Relaxed structures: Sn2SO3

In Sn2SO3, a fraction x of the S atoms was replaced by Se. Every composition used one cell of 12 atoms with 2 of these sites, and the atoms and the lattice relaxed.

Sn2SO3 (R-3m), relaxed in r2SCAN+D3(BJ) (VASP):
{"group": "R-3m", "cell": {"a": 6.695, "c": 15.145}, "sites": [["O", "18h", 0.0615, 0.5307, 0.7582], ["S", "6c", 0, 0, 0.274], ["Sn", "3a", 0, 0, 0], ["Sn", "9d", 0, 0.5, 0.5]]}

Sn4SeSO6 (R3m), relaxed in PBEsol (Quantum ESPRESSO):
{"group": "R3m", "cell": {"a": 6.775, "c": 15.14}, "sites": [["O", "9b", 0.063, 0.5315, 0.1322], ["O", "9b", 0.1979, 0.3957, 0.9493], ["S", "3a", 0, 0, 0.1002], ["Se", "3a", 0, 0, 0.6583], ["Sn", "3a", 0, 0, 0.3739], ["Sn", "9b", 0.0008, 0.5004, 0.8743]]}

Sn4SeSO6 (R3m), relaxed in r2SCAN+D3(BJ) (VASP):
{"group": "R3m", "cell": {"a": 6.757, "c": 15.118}, "sites": [["O", "9b", 0.0645, 0.5322, 0.1327], ["O", "9b", 0.1985, 0.397, 0.949], ["S", "3a", 0, 0, 0.1001], ["Se", "3a", 0, 0, 0.6581], ["Sn", "3a", 0, 0, 0.374], ["Sn", "9b", 0.0008, 0.5004, 0.8743]]}

Sn2SeO3 (R-3m), relaxed in PBEsol (Quantum ESPRESSO):
{"group": "R-3m", "cell": {"a": 6.835, "c": 15.096}, "sites": [["O", "18h", 0.065, 0.5325, 0.7584], ["Se", "6c", 0, 0, 0.2842], ["Sn", "3a", 0, 0, 0], ["Sn", "9d", 0, 0.5, 0.5]]}

Sn2SeO3 (R-3m), relaxed in r2SCAN+D3(BJ) (VASP):
{"group": "R-3m", "cell": {"a": 6.82, "c": 15.08}, "sites": [["O", "18h", 0.0667, 0.5334, 0.7589], ["Se", "6c", 0, 0, 0.284], ["Sn", "3a", 0, 0, 0], ["Sn", "9d", 0, 0.5, 0.5]]}
